Relaxed structures: V3Co5

One point defect at a time was put into V3Co5: Co-on-V antisite (next to 8 Co and 4 V); Co vacancy (site 1 of 3). The perfect cell has 32 atoms. Its lattice was held, and the atoms relaxed.

A neutral Co-on-V antisite (next to 8 Co and 4 V) in V3Co5 (Cmmm), 32-atom cell, spin-polarized, relaxed in PBEsol:
{"group": "Fmmm", "cell": {"a": 7.073, "b": 13.664, "c": 14.431}, "sites": [["Co", "4a", 0, 0, 0], ["Co", "8h", 0, 0.2464, 0.5], ["Co", "8i", 0, 0, 0.2512], ["Co", "16k", 0.25, 0.1275, 0.25], ["Co", "16m", 0, 0.1225, 0.3743], ["Co", "16m", 0, 0.1272, 0.1228], ["Co", "16o", 0.2463, 0.1203, 0], ["V", "4b", 0, 0, 0.5], ["V", "8c", 0, 0.25, 0.25], ["V", "16j", 0.25, 0.25, 0.1135], ["V", "16n", 0.2349, 0, 0.1323]]}

A neutral Co vacancy (site 1 of 3) in V3Co5 (Cmmm), 32-atom cell, spin-polarized, relaxed in PBEsol:
{"group": "Fmmm", "cell": {"a": 7.073, "b": 13.664, "c": 14.431}, "sites": [["Co", "4b", 0, 0, 0.5], ["Co", "8c", 0, 0.25, 0.25], ["Co", "16k", 0.25, 0.1172, 0.25], ["Co", "16m", 0, 0.1218, 0.3752], ["Co", "16m", 0, 0.1281, 0.1267], ["Co", "16o", 0.2498, 0.1314, 0.5], ["V", "8h", 0, 0.2482, 0], ["V", "8i", 0, 0, 0.2552], ["V", "16j", 0.25, 0.25, 0.1395], ["V", "16n", 0.2291, 0, 0.104]]}
